Relaxed structures: CdHg3Te4

Hydrostatic pressure was applied to CdHg3Te4. The atoms and the lattice relaxed at each pressure.

CdHg3Te4 (I-42m), relaxed in BEEF-vdW (VASP):
{"group": "I-42m", "cell": {"a": 6.727, "c": 13.457}, "sites": [["Cd", "2b", 0, 0, 0.5], ["Hg", "2a", 0, 0, 0], ["Hg", "4d", 0, 0.5, 0.25], ["Te", "8i", 0.2487, 0.2487, 0.6244]]}

CdHg3Te4 (I-42m), relaxed in LAK (VASP):
{"group": "I-42m", "cell": {"a": 6.719, "c": 13.421}, "sites": [["Cd", "2b", 0, 0, 0.5], ["Hg", "2a", 0, 0, 0], ["Hg", "4d", 0, 0.5, 0.25], ["Te", "8i", 0.2496, 0.2496, 0.6248]]}

CdHg3Te4 (I-42m), at 1 GPa, relaxed in r2SCAN (our DFT code):
{"group": "I-42m", "cell": {"a": 6.517, "c": 13.039}, "sites": [["Cd", "2b", 0, 0, 0.5], ["Hg", "2a", 0, 0, 0], ["Hg", "4d", 0, 0.5, 0.25], ["Te", "8i", 0.2495, 0.2495, 0.6248]]}

CdHg3Te4 (I-42m), at 1 GPa, relaxed in PBEsol (our DFT code):
{"group": "I-42m", "cell": {"a": 6.455, "c": 12.915}, "sites": [["Cd", "2b", 0, 0, 0.5], ["Hg", "2a", 0, 0, 0], ["Hg", "4d", 0, 0.5, 0.25], ["Te", "8i", 0.2495, 0.2495, 0.6247]]}

CdHg3Te4 (I-42m), at 1 GPa, relaxed in LAK (VASP):
{"group": "I-42m", "cell": {"a": 6.657, "c": 13.302}, "sites": [["Cd", "2b", 0, 0, 0.5], ["Hg", "2a", 0, 0, 0], ["Hg", "4d", 0, 0.5, 0.25], ["Te", "8i", 0.2496, 0.2496, 0.6248]]}

CdHg3Te4 (I-42m), at 1 GPa, relaxed in HSE06 (our DFT code):
{"group": "I-42m", "cell": {"a": 6.507, "c": 13.018}, "sites": [["Cd", "2b", 0, 0, 0.5], ["Hg", "2a", 0, 0, 0], ["Hg", "4d", 0, 0.5, 0.25], ["Te", "8i", 0.25, 0.25, 0.6249]]}

CdHg3Te4 (I-42m), at 1 GPa, relaxed in LDA (CP2K):
{"group": "I-42m", "cell": {"a": 6.423, "c": 12.851}, "sites": [["Cd", "2b", 0, 0, 0.5], ["Hg", "2a", 0, 0, 0], ["Hg", "4d", 0, 0.5, 0.25], ["Te", "8i", 0.2495, 0.2495, 0.6248]]}

CdHg3Te4 (I-42m), at 2 GPa, relaxed in r2SCAN (our DFT code):
{"group": "I-42m", "cell": {"a": 6.472, "c": 12.947}, "sites": [["Cd", "2b", 0, 0, 0.5], ["Hg", "2a", 0, 0, 0], ["Hg", "4d", 0, 0.5, 0.25], ["Te", "8i", 0.2495, 0.2495, 0.6247]]}

CdHg3Te4 (I-42m), at 2 GPa, relaxed in PBEsol (our DFT code):
{"group": "I-42m", "cell": {"a": 6.412, "c": 12.828}, "sites": [["Cd", "2b", 0, 0, 0.5], ["Hg", "2a", 0, 0, 0], ["Hg", "4d", 0, 0.5, 0.25], ["Te", "8i", 0.2494, 0.2494, 0.6247]]}

CdHg3Te4 (I-42m), at 2 GPa, relaxed in LAK (VASP):
{"group": "I-42m", "cell": {"a": 6.601, "c": 13.204}, "sites": [["Cd", "2b", 0, 0, 0.5], ["Hg", "2a", 0, 0, 0], ["Hg", "4d", 0, 0.5, 0.25], ["Te", "8i", 0.2496, 0.2496, 0.6248]]}

CdHg3Te4 (I-42m), at 2 GPa, relaxed in HSE06 (our DFT code):
{"group": "I-42m", "cell": {"a": 6.465, "c": 12.932}, "sites": [["Cd", "2b", 0, 0, 0.5], ["Hg", "2a", 0, 0, 0], ["Hg", "4d", 0, 0.5, 0.25], ["Te", "8i", 0.2499, 0.2499, 0.6249]]}

CdHg3Te4 (I-42m), at 2 GPa, relaxed in LDA (CP2K):
{"group": "I-42m", "cell": {"a": 6.384, "c": 12.771}, "sites": [["Cd", "2b", 0, 0, 0.5], ["Hg", "2a", 0, 0, 0], ["Hg", "4d", 0, 0.5, 0.25], ["Te", "8i", 0.2494, 0.2494, 0.6247]]}

CdHg3Te4 (I-42m), at 3 GPa, relaxed in r2SCAN (our DFT code):
{"group": "I-42m", "cell": {"a": 6.43, "c": 12.864}, "sites": [["Cd", "2b", 0, 0, 0.5], ["Hg", "2a", 0, 0, 0], ["Hg", "4d", 0, 0.5, 0.25], ["Te", "8i", 0.2494, 0.2494, 0.6247]]}

CdHg3Te4 (I-42m), at 3 GPa, relaxed in PBEsol (our DFT code):
{"group": "I-42m", "cell": {"a": 6.372, "c": 12.751}, "sites": [["Cd", "2b", 0, 0, 0.5], ["Hg", "2a", 0, 0, 0], ["Hg", "4d", 0, 0.5, 0.25], ["Te", "8i", 0.2494, 0.2494, 0.6247]]}

CdHg3Te4 (I-42m), at 3 GPa, relaxed in BEEF-vdW (VASP):
{"group": "I-42m", "cell": {"a": 6.547, "c": 13.101}, "sites": [["Cd", "2b", 0, 0, 0.5], ["Hg", "2a", 0, 0, 0], ["Hg", "4d", 0, 0.5, 0.25], ["Te", "8i", 0.2488, 0.2488, 0.6244]]}

CdHg3Te4 (I-42m), at 3 GPa, relaxed in LAK (VASP):
{"group": "I-42m", "cell": {"a": 6.552, "c": 13.115}, "sites": [["Cd", "2b", 0, 0, 0.5], ["Hg", "2a", 0, 0, 0], ["Hg", "4d", 0, 0.5, 0.25], ["Te", "8i", 0.2497, 0.2497, 0.6248]]}

CdHg3Te4 (I-42m), at 3 GPa, relaxed in HSE06 (our DFT code):
{"group": "I-42m", "cell": {"a": 6.425, "c": 12.853}, "sites": [["Cd", "2b", 0, 0, 0.5], ["Hg", "2a", 0, 0, 0], ["Hg", "4d", 0, 0.5, 0.25], ["Te", "8i", 0.2499, 0.2499, 0.6249]]}

CdHg3Te4 (I-42m), at 3 GPa, relaxed in LDA (CP2K):
{"group": "I-42m", "cell": {"a": 6.347, "c": 12.699}, "sites": [["Cd", "2b", 0, 0, 0.5], ["Hg", "2a", 0, 0, 0], ["Hg", "4d", 0, 0.5, 0.25], ["Te", "8i", 0.2493, 0.2493, 0.6247]]}
